LaLuB4C4 (P4/m)

This crystal was built from YB2C2 (P4/mbm) by replacing Y by Lu, then replacing 50% of the Lu by La in an ordered pattern.

We optimised the atoms and lattice with plane-wave r2SCAN in VASP, keeping the symmetry. For comparison we relaxed it with PBEsol (VASP) and the machine-learned potential PET-OMat-S.

Computing times, on virtual CPUs of a shared Intel Xeon server
Method | k-points | One run
r2SCAN (VASP) | 7×7×10 | not given
r2SCAN (GPAW) | 7×7×10 | 5 min on 8 CPUs
PBEsol (VASP) | 7×7×10 | not given
SCAN (VASP) | 7×7×10 | not given
PET-OMat-S | n/a | under 1 s on 1 CPU
One run is the wall time to compute the 10-atom cell from scratch, at fixed geometry with those k-points, plus any analysis of its bands, orbitals and charges, which differs between methods.

The formation energy's elemental references include diamond-cubic C. The density of states is a broadened average over interpolated bands, and can be 20% or more from the value at the Fermi level itself.

data_LaLuB4C4
_symmetry_space_group_name_H-M 'P4/m'
_symmetry_Int_Tables_number 83
_cell_length_a 5.363
_cell_length_b 5.363
_cell_length_c 3.729
_cell_angle_alpha 90
_cell_angle_beta 90
_cell_angle_gamma 90
loop_
_atom_site_label
_atom_site_fract_x
_atom_site_fract_y
_atom_site_fract_z
B1 0.3598 0.1338 0.5
C1 0.1592 0.3355 0.5
La1 0.5 0.5 0
Lu1 0 0 0

Property | Method and value
Formation energy (eV/atom) | r2SCAN gives −0.520, PBEsol gives −0.427, PET-OMat-S gives −0.457
Volume per atom (Å³) | r2SCAN gives 10.73, PBEsol gives 10.48, PET-OMat-S gives 10.71
Bulk modulus (GPa) | PET-OMat-S gives 169
Density of states within 0.4 eV of E_F (states/eV per atom) | r2SCAN gives 0.17, PBEsol gives 0.18

It has no band gap in r2SCAN.

At 0 K, PET-OMat-S finds no imaginary vibration in a supercell of 80 atoms. Its r2SCAN energy of mixing from LuB2C2 and LaB2C2 in the P4/mbm structure is +34 meV/atom.